CoGa2SSe3 (P1)

This crystal was modelled from ZnGa2SSe3 (P1) by replacing Zn by Co.

We optimised the atoms and lattice with plane-wave HSE06 in VASP. We then ran LDA+U (VASP; U = 5 eV on Co d, U = 7.5 eV on Zn d) on the result. For comparison we relaxed it with r2SCAN (VASP).

Computing times, on virtual CPUs of a shared Intel Xeon server
Method | k-points | One run
HSE06 (VASP) | 3×3×3 | not given
r2SCAN (VASP) | 5×5×4 | not given
LDA+U (VASP) | 5×5×4 | not given
TASK (GPAW) | 5×5×4 | 3.8 min on 4 CPUs
mBJ (VASP) | 5×5×4 | not given
PBE0 (VASP) | 3×3×3 | not given
One run is the wall time to compute the 7-atom cell from scratch, at fixed geometry with those k-points, plus any analysis of its bands, orbitals and charges, which differs between methods. Semilocal runs correct the energies, forces and stresses of HSE06 (VASP) for a coarse k-mesh, and a single run's time leaves them out.

The formation energy's elemental references include the S8 molecule. The HSE06 k-mesh is coarse, which can put its gap about 0.05 eV off. Bulk CoGa2SSe3 was computed with parallel spins. At its relaxed geometry under PBEsol, one antiparallel start ends about 20 meV per magnetic atom lower, so the moment, gap and stability given are not the ground state's. That test may not hold for HSE06, which finds much larger moments.

The crystal is triclinic (P1). Its primitive cell in POSCAR format:
CoGa2SSe3
1.0
5.5079 -0.0021 0.0077
-0.0599 5.539 -0.0051
-2.6735 -2.8002 5.3974
S Co Ga Se
1 1 2 3
Direct
0.6317 0.6279 0.7533
0 0.9993 0.9987
0.5123 0.5121 0.0018
0.7555 0.2674 0.5097
0.136 0.1219 0.738
0.3799 0.8795 0.267
0.8976 0.4039 0.2664

Property | Method and value
Band gap (eV) | HSE06 gives 2.55, r2SCAN gives 1.17, LDA+U gives 1.28
Formation energy (eV/atom) | HSE06 gives −0.777, r2SCAN gives −0.646
Spin moment per atom (μB) | HSE06 gives 0.43, r2SCAN gives 0.43, LDA+U gives 0.43
Volume per atom (Å³) | HSE06 gives 23.53, r2SCAN gives 23.05

In HSE06 the conduction edge is mainly Co d. PBEsol in the program GPAW disagrees on the band gap, giving 0.17 eV. Local-orbital PBEsol in the program SIESTA disagrees on the band gap, giving 0.28 eV.

At 0 K, the machine-learned potential PET-OMat-S+D3(BJ) finds no imaginary vibration in a supercell of 56 atoms.